Relaxed structures: Ti2NiAl3

In Ti2NiAl3, a fraction x of the Ni atoms was replaced by Cu. Every composition used one cell of 12 atoms with 2 of these sites, and the atoms and the lattice relaxed.

Ti2NiAl3 (P63/mmc), spin-polarized, relaxed in PBEsol:
{"group": "P6_3/mmc", "cell": {"a": 5.1, "c": 7.761}, "sites": [["Al", "6h", 0.1679, 0.3358, 0.75], ["Ni", "2a", 0, 0, 0], ["Ti", "4f", "1/3", "2/3", 0.0682]]}

Ti2NiAl3 (P63/mmc), spin-polarized, relaxed in r2SCAN (doubtful):
{"group": "P6_3/mmc", "cell": {"a": 5.121, "c": 7.834}, "sites": [["Al", "6h", 0.1674, 0.3348, 0.75], ["Ni", "2a", 0, 0, 0], ["Ti", "4f", "1/3", "2/3", 0.0659]]}

Ti2NiAl3 (P63/mmc), spin-polarized, relaxed in HSE06 (doubtful):
{"group": "P6_3/mmc", "cell": {"a": 5.133, "c": 7.797}, "sites": [["Al", "6h", 0.1675, 0.3349, 0.75], ["Ni", "2a", 0, 0, 0], ["Ti", "4f", "1/3", "2/3", 0.0658]]}

Ti2NiAl3 (P63/mmc), spin-polarized, relaxed in HISS (doubtful):
{"group": "P6_3/mmc", "cell": {"a": 5.117, "c": 7.775}, "sites": [["Al", "6h", 0.1672, 0.3344, 0.75], ["Ni", "2a", 0, 0, 0], ["Ti", "4f", "1/3", "2/3", 0.0651]]}

Ti4CuNiAl6 (P-3m1), spin-polarized, relaxed in r2SCAN (doubtful):
{"group": "P-3m1", "cell": {"a": 5.136, "c": 7.855}, "sites": [["Al", "6i", 0.1683, 0.3366, 0.7457], ["Cu", "1a", 0, 0, 0], ["Ni", "1b", 0, 0, 0.5], ["Ti", "2d", "1/3", "2/3", 0.0685], ["Ti", "2d", "1/3", "2/3", 0.4303]]}

Ti4CuNiAl6 (P-3m1), spin-polarized, relaxed in HSE06 (doubtful):
{"group": "P-3m1", "cell": {"a": 5.147, "c": 7.835}, "sites": [["Al", "6i", 0.1685, 0.3371, 0.7455], ["Cu", "1a", 0, 0, 0], ["Ni", "1b", 0, 0, 0.5], ["Ti", "2d", "1/3", "2/3", 0.0698], ["Ti", "2d", "1/3", "2/3", 0.4298]]}

Ti4CuNiAl6 (P-3m1), spin-polarized, relaxed in HISS (doubtful):
{"group": "P-3m1", "cell": {"a": 5.135, "c": 7.82}, "sites": [["Al", "6i", 0.1683, 0.3367, 0.7439], ["Cu", "1a", 0, 0, 0], ["Ni", "1b", 0, 0, 0.5], ["Ti", "2d", "1/3", "2/3", 0.068], ["Ti", "2d", "1/3", "2/3", 0.43]]}

Ti2CuAl3 (P63/mmc), spin-polarized, relaxed in PBEsol:
{"group": "P6_3/mmc", "cell": {"a": 5.129, "c": 7.828}, "sites": [["Al", "6h", 0.1696, 0.3393, 0.75], ["Cu", "2a", 0, 0, 0], ["Ti", "4f", "1/3", "2/3", 0.0712]]}

Ti2CuAl3 (P63/mmc), spin-polarized, relaxed in HSE06 (doubtful):
{"group": "P6_3/mmc", "cell": {"a": 5.169, "c": 7.86}, "sites": [["Al", "6h", 0.1697, 0.3394, 0.75], ["Cu", "2a", 0, 0, 0], ["Ti", "4f", "1/3", "2/3", 0.0731]]}
